Monoclinic ScAl2N3 from first principles

ScAl2N3 was derived from ScIn2N3 (Cc; itself made from InN by substitution) by replacing In by Al.

PBE: plane-wave DFT (VASP), gave the structure
MACE-MPA-0: machine-learned potential, relaxed for itself
r2SCAN+rVV10: meta-GGA DFT (VASP), at the PBE geometry

Computing times, on virtual CPUs of a shared server
Method | k-points | One run
PBE (VASP) | 5×5×4 | 4.3 min on 1 CPU
r2SCAN+rVV10 (VASP) | 5×5×4 | 7.2 min on 4 CPUs
MACE-MPA-0 | n/a | under 1 s on 1 CPU
One run is the wall time to compute the 12-atom cell from scratch, at fixed geometry with those k-points, plus any analysis of its bands, orbitals and charges, which differs between methods.

In PBE, the conduction edge lies off the points of symmetry and was only roughly located, which at times puts the electron mass 10% or more off.

The crystal is monoclinic (Cc). Its primitive cell in extended XYZ format, in Å:
12
Lattice="4.9585 -2.8683 -0.0001 4.9585 2.8683 -0.0001 -3.3069 0 4.9217" pbc="T T T"
N 7.597 -0.557 0.419
N -0.844 0.283 3.062
N 3.988 -0.582 0.567
N 5.943 0.557 2.88
N 0.809 -0.283 0.601
N 2.334 0.582 3.028
Sc 4.088 -0.529 2.658
Sc 5.741 0.529 0.197
Al 2.536 2.362 2.411
Al 2.468 0.418 0.037
Al 0.882 -2.362 4.872
Al 0.815 -0.418 2.498

Sc has 4 N at 2.09 to 2.16 Å; Al has 4 N at 1.88 to 2.00 Å.

Property | Method and value
Band gap (eV) | PBE gives 2.94, r2SCAN+rVV10 gives 3.38
Formation energy (eV/atom) | PBE gives −1.456, MACE-MPA-0 gives −1.506
Volume per atom (Å³) | PBE gives 11.67, MACE-MPA-0 gives 11.54
Bulk modulus (GPa) | MACE-MPA-0 gives 156
Harmonic-mean electron mass (m_e) | PBE gives 0.890
Harmonic-mean hole mass (m_e) | PBE gives 0.79

In PBE the gap is indirect; the valence edge is mainly N p; the conduction edge is mainly Sc d.

At 0 K, MACE-MPA-0 finds no imaginary vibration at the zone centre.